Relaxed structures: SnGe3S2Se2

Biaxial strain was applied to SnGe3S2Se2 in the (001) plane. Positive strain is tensile. Indices refer to the conventional cell of the ordered crystal (Pm). The atoms and the rest of the lattice relaxed, so that the only stress is the imposed one.

SnGe3S2Se2 (Pm), relaxed in rev-vdW-DF2 (VASP):
{"group": "Pm", "cell": {"a": 4.45, "b": 3.847, "c": 10.915, "beta": 90.01}, "sites": [["Ge", "1a", 0.6088, 0, 0.6256], ["Ge", "1b", 0.147, 0.5, 0.8746], ["Ge", "1b", 0.3544, 0.5, 0.3847], ["S", "1a", 0.0019, 0, 0.3568], ["S", "1a", 0.4987, 0, 0.8461], ["Se", "1b", 0.4777, 0.5, 0.1513], ["Se", "1b", 0.9979, 0.5, 0.6456], ["Sn", "1a", 0.9135, 0, 0.1154]]}

SnGe3S2Se2 (Pm), -1.6% biaxial strain in the (001) plane, relaxed in rev-vdW-DF2 (VASP):
{"group": "Pm", "cell": {"a": 4.378, "b": 3.786, "c": 11.004, "beta": 90.07}, "sites": [["Ge", "1a", 0.6027, 0, 0.6258], ["Ge", "1b", 0.1412, 0.5, 0.8731], ["Ge", "1b", 0.3574, 0.5, 0.3855], ["S", "1a", 0.5025, 0, 0.8462], ["S", "1a", 0.997, 0, 0.3561], ["Se", "1b", 0.0013, 0.5, 0.6448], ["Se", "1b", 0.4762, 0.5, 0.1539], ["Sn", "1a", 0.9217, 0, 0.1145]]}

SnGe3S2Se2 (Pm), -0.8% biaxial strain in the (001) plane, relaxed in rev-vdW-DF2 (VASP):
{"group": "Pm", "cell": {"a": 4.414, "b": 3.817, "c": 10.957, "beta": 90.04}, "sites": [["Ge", "1a", 0.6064, 0, 0.6257], ["Ge", "1b", 0.1447, 0.5, 0.874], ["Ge", "1b", 0.3554, 0.5, 0.385], ["S", "1a", 0.5012, 0, 0.8462], ["S", "1a", 0.9988, 0, 0.3566], ["Se", "1b", 0.0002, 0.5, 0.6453], ["Se", "1b", 0.4762, 0.5, 0.1523], ["Sn", "1a", 0.9171, 0, 0.115]]}

SnGe3S2Se2 (Pm), +0.8% biaxial strain in the (001) plane, relaxed in rev-vdW-DF2 (VASP):
{"group": "Pm", "cell": {"a": 4.485, "b": 3.879, "c": 10.868, "beta": 90.0}, "sites": [["Ge", "1a", 0.6098, 0, 0.6254], ["Ge", "1b", 0.1479, 0.5, 0.875], ["Ge", "1b", 0.3544, 0.5, 0.3846], ["S", "1a", 0.006, 0, 0.357], ["S", "1a", 0.4952, 0, 0.8461], ["Se", "1b", 0.4804, 0.5, 0.1506], ["Se", "1b", 0.9946, 0.5, 0.6457], ["Sn", "1a", 0.9116, 0, 0.1156]]}

SnGe3S2Se2 (Pm), +1.6% biaxial strain in the (001) plane, relaxed in rev-vdW-DF2 (VASP):
{"group": "Pm", "cell": {"a": 4.52, "b": 3.91, "c": 10.82, "beta": 90.01}, "sites": [["Ge", "1a", 0.6113, 0, 0.6253], ["Ge", "1b", 0.1496, 0.5, 0.8755], ["Ge", "1b", 0.3539, 0.5, 0.3846], ["S", "1a", 0.0099, 0, 0.357], ["S", "1a", 0.4922, 0, 0.846], ["Se", "1b", 0.4829, 0.5, 0.15], ["Se", "1b", 0.9915, 0.5, 0.646], ["Sn", "1a", 0.9089, 0, 0.1157]]}

SnGe3S2Se2 (Pm), +1.6% biaxial strain in the (001) plane, other dimensions held, relaxed in rev-vdW-DF2 (VASP):
{"group": "Pm", "cell": {"a": 4.52, "b": 3.91, "c": 10.914, "beta": 90.02}, "sites": [["Ge", "1a", 0.611, 0, 0.627], ["Ge", "1b", 0.1488, 0.5, 0.8742], ["Ge", "1b", 0.3543, 0.5, 0.3831], ["S", "1a", 0.0096, 0, 0.3562], ["S", "1a", 0.4925, 0, 0.8459], ["Se", "1b", 0.4824, 0.5, 0.1505], ["Se", "1b", 0.9922, 0.5, 0.6464], ["Sn", "1a", 0.9092, 0, 0.1167]]}
